Relaxed structures: TaSn4S7Se3

One point defect at a time was put into TaSn4S7Se3: Se vacancy (site 2 of 3); Sn-on-Se antisite (site 2 of 3); S interstitial. The perfect cell has 45 atoms. Its lattice was held, and the atoms relaxed.

TaSn4S7Se3 (P3m1), relaxed in r2SCAN+D3(BJ)-ATM:
{"group": "P3m1", "cell": {"a": 3.651, "c": 30.393}, "sites": [["S", "1b", "1/3", "2/3", 0.042], ["S", "1b", "1/3", "2/3", 0.2483], ["S", "1b", "1/3", "2/3", 0.4541], ["S", "1b", "1/3", "2/3", 0.6515], ["S", "1b", "1/3", "2/3", 0.8483], ["S", "1c", "2/3", "1/3", 0.555], ["S", "1c", "2/3", "1/3", 0.9455], ["Se", "1c", "2/3", "1/3", 0.1464], ["Se", "1c", "2/3", "1/3", 0.3522], ["Se", "1c", "2/3", "1/3", 0.7513], ["Sn", "1a", 0, 0, 0.1998], ["Sn", "1a", 0, 0, 0.4056], ["Sn", "1a", 0, 0, 0.6031], ["Sn", "1a", 0, 0, 0.9937], ["Ta", "1a", 0, 0, 0.8032]]}

A neutral Se vacancy (site 2 of 3) in TaSn4S7Se3 (P3m1), 45-atom cell, relaxed in r2SCAN+D3(BJ):
44
Lattice="0 -6.3182 0 -5.4717 -3.1591 0 0 0 -30.1487" pbc="T T T"
Sn -3.645 -6.381 -29.981
Sn -5.469 -3.222 -29.981
Sn -1.821 -3.222 -29.981
S -5.469 -7.429 -28.516
S -3.645 -4.27 -28.516
S -1.821 -1.111 -28.516
S -3.645 -8.375 -25.607
S -5.469 -5.215 -25.608
S -1.821 -5.215 -25.608
Ta -5.469 -9.426 -24.237
Ta -3.645 -6.266 -24.237
Ta -1.821 -3.108 -24.237
Se -5.469 -7.318 -22.658
Se -1.821 -7.318 -22.658
Se -3.645 -4.159 -22.658
S -3.645 -8.268 -19.671
S -5.469 -5.107 -19.667
S -1.821 -5.107 -19.667
Sn -5.469 -9.314 -18.196
Sn -3.645 -6.158 -18.197
Sn -1.821 -2.996 -18.196
S -5.464 -7.207 -16.733
S -1.826 -7.207 -16.733
S -3.645 -4.042 -16.735
S -5.392 -5.095 -13.791
S -1.898 -5.095 -13.791
S -3.645 -8.16 -13.449
Sn -0.153 -6.18 -12.451
Sn -1.665 -3.021 -12.451
Sn -3.645 -6.023 -11.66
Se -0.242 -4.393 -10.559
Se -1.576 -1.234 -10.559
S -5.453 -5.514 -7.525
S -1.837 -5.514 -7.525
S -3.645 -2.356 -7.538
Sn -5.465 -3.406 -6.057
Sn -1.825 -3.406 -6.057
Sn -3.645 -6.563 -6.041
Se -0.002 -4.457 -4.432
Se -3.645 -4.447 -4.422
Se -1.817 -1.298 -4.432
S -5.469 -5.333 -1.303
S -1.821 -5.333 -1.303
S -3.645 -2.173 -1.303

A neutral Se vacancy (site 2 of 3) in TaSn4S7Se3 (P3m1), 45-atom cell, relaxed in rVV10:
44
Lattice="0 -6.4491 0 -5.5851 -3.2246 0 0 0 -29.7736" pbc="T T T"
Sn -3.72 -6.494 -29.624
Sn -5.582 -3.269 -29.626
Sn -1.859 -3.269 -29.626
S -5.583 -7.563 -28.128
S -3.72 -4.338 -28.129
S -1.858 -1.114 -28.128
S -3.72 -8.554 -25.307
S -5.582 -5.33 -25.306
S -1.858 -5.33 -25.306
Ta -5.58 -9.628 -23.933
Ta -3.72 -6.402 -23.934
Ta -1.861 -3.179 -23.933
Se -5.582 -7.476 -22.333
Se -1.859 -7.476 -22.333
Se -3.72 -4.252 -22.331
S -3.72 -8.464 -19.455
S -5.583 -5.236 -19.448
S -1.858 -5.236 -19.448
Sn -5.582 -9.53 -17.944
Sn -3.72 -6.31 -17.946
Sn -1.859 -3.08 -17.944
S -5.575 -7.376 -16.451
S -1.866 -7.376 -16.451
S -3.72 -4.143 -16.455
S -5.487 -5.226 -13.663
S -1.953 -5.226 -13.663
S -3.72 -8.336 -13.343
Sn -0.149 -6.32 -12.326
Sn -1.706 -3.096 -12.326
Sn -3.72 -6.197 -11.455
Se -0.259 -4.528 -10.366
Se -1.597 -1.303 -10.366
S -5.551 -5.602 -7.499
S -1.89 -5.602 -7.499
S -3.72 -2.372 -7.518
Sn -3.72 -6.663 -5.965
Sn -5.575 -3.442 -6.006
Sn -1.866 -3.442 -6.006
Se -3.72 -4.491 -4.317
Se -0.01 -4.517 -4.334
Se -1.846 -1.292 -4.334
S -5.582 -5.427 -1.352
S -1.859 -5.427 -1.352
S -3.72 -2.199 -1.352

A neutral Se vacancy (site 2 of 3) in TaSn4S7Se3 (P3m1), 45-atom cell, relaxed in r2SCAN+D3(BJ)-ATM:
44
Lattice="0 -6.3245 0 -5.4772 -3.1623 0 0 0 -30.3928" pbc="T T T"
Sn -3.649 -6.39 -30.221
Sn -5.474 -3.228 -30.222
Sn -1.823 -3.228 -30.222
S -5.474 -7.44 -28.756
S -3.649 -4.278 -28.757
S -1.823 -1.115 -28.756
S -3.649 -8.382 -25.802
S -5.474 -5.22 -25.803
S -1.823 -5.22 -25.803
Ta -5.475 -9.435 -24.433
Ta -3.649 -6.272 -24.433
Ta -1.823 -3.11 -24.433
Se -5.474 -7.325 -22.854
Se -1.823 -7.325 -22.854
Se -3.649 -4.163 -22.854
S -3.649 -8.272 -19.822
S -5.475 -5.107 -19.818
S -1.823 -5.107 -19.818
Sn -5.474 -9.32 -18.347
Sn -3.649 -6.16 -18.348
Sn -1.823 -2.995 -18.347
S -5.47 -7.21 -16.884
S -1.827 -7.21 -16.884
S -3.649 -4.043 -16.885
S -5.4 -5.094 -13.895
S -1.897 -5.093 -13.895
S -3.649 -8.167 -13.548
Sn -0.156 -6.182 -12.552
Sn -1.664 -3.019 -12.552
Sn -3.649 -6.033 -11.766
Se -0.246 -4.395 -10.659
Se -1.574 -1.232 -10.659
S -5.461 -5.524 -7.571
S -1.836 -5.524 -7.571
S -3.649 -2.362 -7.582
Sn -3.649 -6.574 -6.089
Sn -5.471 -3.414 -6.102
Sn -1.826 -3.414 -6.102
Se -3.649 -4.458 -4.469
Se 0 -4.466 -4.478
Se -1.82 -1.304 -4.478
S -5.474 -5.341 -1.298
S -1.823 -5.341 -1.298
S -3.649 -2.178 -1.298

A neutral Sn-on-Se antisite (site 2 of 3) in TaSn4S7Se3 (P3m1), 45-atom cell, relaxed in r2SCAN+D3(BJ):
45
Lattice="0 -6.3182 0 -5.4717 -3.1591 0 0 0 -30.1487" pbc="T T T"
Sn -3.627 -6.336 -29.898
Sn -5.451 -3.177 -29.897
Sn -1.803 -3.176 -29.897
S -5.451 -7.388 -28.438
S -3.627 -4.229 -28.437
S -1.803 -1.07 -28.437
S -5.455 -5.269 -25.623
S -1.807 -5.269 -25.625
S -3.631 -2.11 -25.624
Ta -3.631 -6.322 -24.256
Ta -5.455 -3.162 -24.256
Ta -1.808 -3.163 -24.257
Se -5.455 -7.374 -22.681
Se -3.631 -4.215 -22.681
Se -1.807 -1.056 -22.681
S -3.64 -8.413 -19.793
S -1.811 -5.255 -19.79
S -5.455 -5.249 -19.784
Sn -5.46 -9.461 -18.313
Sn -3.635 -6.307 -18.318
Sn -1.813 -3.146 -18.329
S -5.461 -7.36 -16.858
S -1.822 -7.362 -16.863
S -3.624 -4.19 -16.857
S -5.422 -5.085 -14.116
S -1.664 -5.391 -13.921
S -3.739 -8.329 -13.709
Sn -1.704 -3.122 -13.055
Sn -3.655 -6.099 -12.507
Sn -0.097 -6.308 -11.809
Se -0.775 -3.715 -10.721
Se -2.339 -7.215 -10.234
Sn -3.245 -4.742 -9.779
S -5.468 -5.314 -7.355
S -1.801 -5.29 -7.335
S -3.65 -2.154 -7.346
Sn -3.658 -6.368 -5.856
Sn -5.432 -3.212 -5.836
Sn -1.818 -3.194 -5.845
Se -5.467 -7.411 -4.223
Se -3.63 -4.267 -4.224
Se -1.821 -1.087 -4.244
S -5.452 -5.283 -1.218
S -1.803 -5.284 -1.217
S -3.626 -2.125 -1.218

A neutral Sn-on-Se antisite (site 2 of 3) in TaSn4S7Se3 (P3m1), 45-atom cell, relaxed in rVV10:
45
Lattice="0 -6.4491 0 -5.5851 -3.2246 0 0 0 -29.7736" pbc="T T T"
Sn -3.686 -6.464 -29.523
Sn -5.548 -3.24 -29.521
Sn -1.824 -3.239 -29.521
S -5.549 -7.537 -28.033
S -3.688 -4.313 -28.032
S -1.827 -1.088 -28.031
S -5.572 -5.368 -25.325
S -1.848 -5.369 -25.32
S -3.71 -2.144 -25.322
Ta -3.715 -6.442 -23.955
Ta -5.569 -3.22 -23.955
Ta -1.847 -3.217 -23.956
Se -5.573 -7.517 -22.359
Se -3.711 -4.293 -22.359
Se -1.85 -1.068 -22.36
S -3.731 -8.589 -19.605
S -5.581 -5.353 -19.59
S -1.859 -5.361 -19.6
Sn -3.724 -6.437 -18.097
Sn -0.002 -6.429 -18.087
Sn -1.866 -3.209 -18.108
S -1.883 -7.514 -16.613
S -3.712 -4.273 -16.605
S -0.004 -4.289 -16.607
S -5.584 -5.171 -14.024
S -1.708 -5.53 -13.823
S -3.867 -8.574 -13.636
Sn -1.772 -3.211 -12.975
Sn -3.777 -6.289 -12.421
Sn -0.14 -6.426 -11.642
Se -0.834 -3.734 -10.565
Se -2.492 -7.319 -10.074
Sn -3.356 -4.755 -9.521
S -5.53 -5.437 -7.319
S -1.795 -5.399 -7.288
S -3.682 -2.219 -7.308
Sn -3.69 -6.517 -5.765
Sn -1.812 -3.283 -5.752
Sn -5.474 -3.306 -5.728
Se -5.533 -7.58 -4.091
Se -3.65 -4.383 -4.078
Se -1.812 -1.129 -4.122
S -5.548 -5.39 -1.248
S -1.821 -5.392 -1.247
S -3.682 -2.166 -1.249

A neutral Sn-on-Se antisite (site 2 of 3) in TaSn4S7Se3 (P3m1), 45-atom cell, relaxed in r2SCAN+D3(BJ)-ATM:
45
Lattice="0 -6.3245 0 -5.4772 -3.1623 0 0 0 -30.3928" pbc="T T T"
Sn -3.642 -6.342 -30.141
Sn -5.468 -3.18 -30.14
Sn -1.816 -3.179 -30.14
S -5.467 -7.395 -28.68
S -3.641 -4.233 -28.68
S -1.816 -1.071 -28.68
S -5.461 -5.275 -25.821
S -1.809 -5.275 -25.821
S -3.635 -2.112 -25.821
Ta -3.635 -6.329 -24.453
Ta -5.46 -3.166 -24.453
Ta -1.809 -3.166 -24.453
Se -5.461 -7.382 -22.877
Se -3.635 -4.22 -22.877
Se -1.809 -1.058 -22.877
S -5.45 -5.256 -19.932
S -1.803 -5.261 -19.938
S -3.633 -2.098 -19.941
Sn -5.454 -9.472 -18.462
Sn -3.627 -6.315 -18.465
Sn -1.804 -3.15 -18.476
S -5.455 -7.37 -17.006
S -1.812 -7.37 -17.01
S -3.618 -4.196 -17.005
S -5.41 -5.101 -14.222
S -1.65 -5.403 -14.021
S -3.722 -8.341 -13.799
Sn -1.685 -3.132 -13.159
Sn -3.643 -6.105 -12.603
Sn -0.086 -6.319 -11.903
Se -0.767 -3.726 -10.819
Se -2.318 -7.224 -10.312
Sn -3.231 -4.759 -9.867
S -1.82 -5.288 -7.385
S -0.01 -2.15 -7.403
S -3.668 -2.148 -7.395
Sn -3.678 -6.367 -5.905
Sn -5.454 -3.208 -5.888
Sn -1.835 -3.19 -5.896
Se -3.65 -4.263 -4.274
Se -0.012 -4.25 -4.273
Se -1.839 -1.081 -4.295
S -5.469 -5.287 -1.217
S -1.817 -5.288 -1.217
S -3.642 -2.126 -1.217

A neutral S interstitial in TaSn4S7Se3 (P3m1), 45-atom cell, relaxed in r2SCAN+D3(BJ):
46
Lattice="0 -6.3182 0 -5.4717 -3.1591 0 0 0 -30.1487" pbc="T T T"
Sn 0 -5.786 -29.899
Sn -3.587 -5.96 -29.69
Sn -1.884 -2.801 -29.69
S -1.684 -6.988 -28.344
S 0 -3.889 -28.275
S -3.788 -3.829 -28.344
S -3.643 -8.276 -25.473
S -1.829 -5.117 -25.473
S 0 -1.965 -25.469
Ta -3.645 -6.176 -24.1
Ta 0 -6.178 -24.107
Ta -1.827 -3.017 -24.1
Se -1.822 -7.232 -22.526
Se -3.65 -4.073 -22.526
Se 0 -4.076 -22.529
S -1.824 -5.267 -19.624
S -3.648 -2.108 -19.624
S 0 -2.109 -19.624
Sn -3.648 -6.33 -18.155
Sn -1.824 -3.171 -18.155
Sn 0 -0.012 -18.156
S -3.648 -4.233 -16.696
S 0 -4.233 -16.696
S -1.824 -1.074 -16.696
S -1.823 -5.457 -13.773
S -3.648 -2.298 -13.773
S 0 -2.297 -13.773
Sn -3.648 -6.52 -12.301
Sn -1.824 -3.36 -12.301
Sn 0 -0.201 -12.3
Se -3.647 -4.424 -10.681
Se 0 -4.423 -10.681
Se -1.825 -1.265 -10.681
S -1.809 -5.683 -7.669
S -3.663 -2.524 -7.669
S 0 -2.503 -7.67
Sn -3.65 -6.739 -6.212
Sn -1.822 -3.58 -6.212
Sn 0 -0.42 -6.165
Se -3.626 -4.656 -4.578
Se 0 -4.62 -4.566
Se -1.845 -1.497 -4.578
S 0 -0.626 -1.939
S 0 -2.506 -1.301
S -3.448 -7.92 -1.056
S -2.024 -4.761 -1.056

A neutral S interstitial in TaSn4S7Se3 (P3m1), 45-atom cell, relaxed in rVV10:
46
Lattice="0 -6.4491 0 -5.5851 -3.2246 0 0 0 -29.7736" pbc="T T T"
Sn 0 -5.924 -29.484
Sn -3.654 -6.101 -29.321
Sn -1.931 -2.876 -29.321
S -1.731 -7.159 -27.93
S 0 -3.977 -27.861
S -3.854 -3.935 -27.93
S -3.721 -8.454 -25.159
S -1.864 -5.229 -25.159
S 0 -2.018 -25.152
Ta -3.707 -6.306 -23.785
Ta 0 -6.324 -23.791
Ta -1.878 -3.082 -23.785
Se -1.859 -7.39 -22.187
Se -3.726 -4.166 -22.187
Se 0 -4.168 -22.2
S -3.723 -8.592 -19.413
S -1.862 -5.367 -19.413
S 0 -2.143 -19.414
Sn -3.723 -6.455 -17.912
Sn -1.862 -3.231 -17.912
Sn 0 -0.006 -17.912
S -3.723 -4.319 -16.426
S 0 -4.319 -16.426
S -1.862 -1.094 -16.426
S -1.861 -5.554 -13.67
S -3.725 -2.329 -13.67
S 0 -2.327 -13.67
Sn -3.724 -6.644 -12.168
Sn -1.862 -3.419 -12.168
Sn 0 -0.195 -12.165
Se -3.722 -4.511 -10.508
Se 0 -4.508 -10.507
Se -1.863 -1.286 -10.508
S -1.842 -5.788 -7.655
S -3.743 -2.563 -7.655
S 0 -2.536 -7.655
Sn -3.726 -6.868 -6.171
Sn -1.859 -3.643 -6.171
Sn 0 -0.418 -6.107
Se -3.693 -4.75 -4.489
Se 0 -4.701 -4.474
Se -1.892 -1.525 -4.489
S 0 -0.651 -1.956
S 0 -2.57 -1.352
S -3.534 -8.101 -1.088
S -2.051 -4.876 -1.088

A neutral S interstitial in TaSn4S7Se3 (P3m1), 45-atom cell, relaxed in r2SCAN+D3(BJ)-ATM:
46
Lattice="0 -6.3245 0 -5.4772 -3.1623 0 0 0 -30.3928" pbc="T T T"
Sn 0 -5.788 -30.144
Sn -3.591 -5.962 -29.929
Sn -1.886 -2.8 -29.929
S -1.684 -6.99 -28.585
S -3.793 -3.827 -28.585
S 0 -3.89 -28.516
S -3.647 -8.283 -25.668
S -1.83 -5.12 -25.668
S 0 -1.965 -25.663
Ta -3.648 -6.181 -24.295
Ta 0 -6.182 -24.302
Ta -1.829 -3.018 -24.295
Se -1.824 -7.238 -22.721
Se -3.654 -4.075 -22.721
Se 0 -4.079 -22.724
S -1.826 -5.273 -19.774
S -3.651 -2.111 -19.774
S 0 -2.111 -19.774
Sn -3.651 -6.336 -18.305
Sn -1.826 -3.173 -18.305
Sn 0 -0.011 -18.305
S -3.652 -4.236 -16.846
S 0 -4.236 -16.845
S -1.826 -1.073 -16.846
S -1.825 -5.465 -13.872
S -3.652 -2.303 -13.872
S 0 -2.302 -13.872
Sn -3.652 -6.528 -12.4
Sn -1.826 -3.366 -12.4
Sn 0 -0.204 -12.399
Se -3.651 -4.43 -10.78
Se 0 -4.429 -10.78
Se -1.826 -1.268 -10.78
S -1.812 -5.693 -7.718
S -3.665 -2.53 -7.718
S 0 -2.512 -7.719
Sn -3.653 -6.749 -6.259
Sn -1.824 -3.587 -6.259
Sn 0 -0.425 -6.217
Se -3.632 -4.662 -4.626
Se 0 -4.629 -4.616
Se -1.845 -1.5 -4.626
S 0 -0.626 -1.942
S 0 -2.505 -1.297
S -3.451 -7.924 -1.052
S -2.026 -4.762 -1.052
